Relaxed structures: Ag2VAlO4

One point defect at a time was put into Ag2VAlO4: Ag vacancy; O interstitial. The perfect cell has 32 atoms. Its lattice was held, and the atoms relaxed.

Ag2VAlO4 (P-3m1), spin-polarized, relaxed in PBE (VASP):
{"group": "P-3m1", "cell": {"a": 2.937, "c": 12.688}, "sites": [["Ag", "2d", "1/3", "2/3", 0.2554], ["Al", "1b", 0, 0, 0.5], ["O", "2d", "1/3", "2/3", 0.0847], ["O", "2d", "1/3", "2/3", 0.4247], ["V", "1a", 0, 0, 0]]}

A neutral Ag vacancy in Ag2VAlO4 (P-3m1), 32-atom cell, spin-polarized, relaxed in PBE (VASP):
31
Lattice="5.8743 0 0 -2.9371 5.0873 0 0 0 12.6877" pbc="T T T"
O -0.01 1.7 1.055
O 2.95 1.701 1.051
O -1.469 4.226 1.055
O 1.468 4.237 1.133
Ag -0.001 1.695 3.229
Ag 2.939 1.695 3.227
Ag -1.468 4.236 3.229
Ag 1.469 4.238 3.301
O 2.952 1.702 5.35
O -0.014 1.702 5.35
O -1.469 4.221 5.35
O 1.469 4.238 5.408
Al 4.406 2.542 6.318
Al 0.028 0.014 6.371
Al 2.91 0.014 6.37
Al 1.469 2.51 6.37
O 1.469 0.846 7.254
O 4.406 0.856 7.296
O -0.009 3.385 7.296
O 2.946 3.385 7.296
Ag 4.405 0.849 9.414
Ag -0.002 3.389 9.412
Ag 2.94 3.388 9.414
O 4.405 0.852 11.577
O -0.002 3.389 11.573
O 2.942 3.387 11.577
O 1.469 0.846 11.793
V -1.465 2.544 12.677
V 1.467 2.592 12.677
V 0.042 5.059 12.677
V 2.894 5.061 12.676

A neutral O interstitial in Ag2VAlO4 (P-3m1), 32-atom cell, spin-polarized, relaxed in PBE (VASP):
33
Lattice="5.8743 0 0 -2.9371 5.0873 0 0 0 12.6877" pbc="T T T"
V 2.914 0.022 0.318
O 2.915 1.896 0.812
O -1.645 4.173 0.812
O 1.599 4.173 0.813
O -0.023 1.718 1.033
O 2.913 0.023 2.178
Ag -0.024 1.719 3.258
Ag 2.913 1.825 3.341
Ag -1.585 4.21 3.341
Ag 1.536 4.21 3.342
O -0.024 1.719 5.442
O 2.913 1.727 5.503
O -1.5 4.259 5.503
O 1.451 4.259 5.503
Al 2.913 0.023 6.405
Al 5.85 0.023 6.405
Al 1.445 2.567 6.405
Al 4.381 2.567 6.405
O 1.436 0.876 7.368
O 4.39 0.876 7.368
O -0.024 3.405 7.368
O 2.913 3.415 7.376
Ag 2.913 3.415 9.43
Ag 1.459 0.863 9.464
Ag 4.367 0.863 9.463
Ag -0.024 3.431 9.463
O 2.914 3.414 11.487
O 1.51 0.833 11.582
O 4.319 0.834 11.582
O -0.024 3.488 11.582
V -0.023 0.092 12.539
V -1.43 2.531 12.541
V 1.385 2.531 12.539
